Monoclinic Al12CoNi2 from first principles

Al12CoNi2 was modelled from Fe4Co (C2/m) by replacing Fe by Al, then replacing 66.7% of the Co by Ni in an ordered pattern.

Method
PBEsol: plane-wave DFT (VASP), gave the structure
PET-OMat-S: machine-learned potential, relaxed for itself

Computing times, on virtual CPUs of a shared Intel Xeon server
Method | k-points | One run
PBEsol (VASP) | 6×5×5 | 2.4 min on 2 CPUs
r2SCAN-L (VASP) | 6×5×5 | 8 min on 2 CPUs
r2SCAN (VASP) | 6×5×5 | 3.2 min on 12 CPUs
PET-OMat-S | n/a | under 1 s on 1 CPU
One run is the wall time to compute the 15-atom cell from scratch, at fixed geometry with those k-points, plus any analysis of its bands, orbitals and charges, which differs between methods.

The properties listed below are for a state with no moment on Co or Ni. The density of states is a broadened average over interpolated bands, and can be 20% or more from the value at the Fermi level itself.

Structure
The crystal is monoclinic (C2/m). Its primitive cell in extended XYZ format, in Å:
15
Lattice="0.1939 -4.3064 -3.179 -5.2457 2.1726 -3.5382 5.6368 2.1726 -2.8745" pbc="T T T"
Al 2.37 0.022 -7.814
Al 1.776 0.006 -1.496
Al 2.183 0.029 -4.744
Al -1.403 0.022 -8.044
Al -1.581 0.006 -1.701
Al -1.59 0.029 -4.975
Al -1.093 -2.147 -3.267
Al -1.103 2.172 -3.318
Al -0.912 2.186 -6.451
Al 1.498 2.172 -3.159
Al 1.689 2.186 -6.292
Al 1.482 -2.147 -3.11
Ni 0.573 0.039 -9.398
Ni 0.207 0.013 -3.391
Co 0.39 0.026 -6.394

Properties
Formation energy (eV/atom): PBEsol gives −0.193, PET-OMat-S gives −0.214
Volume per atom (Å³): PBEsol gives 15.08, PET-OMat-S gives 15.30
Bulk modulus (GPa): PET-OMat-S gives 96
Density of states within 0.4 eV of E_F (states/eV per atom): PBEsol gives 0.38

It has no band gap in PBEsol, and the states at the Fermi level are mainly Ni d, Co d and Al p. The force field EAM has no result, as it relaxes the crystal to another structure.

Stability
At 0 K, PET-OMat-S finds no imaginary vibration in a supercell of 30 atoms.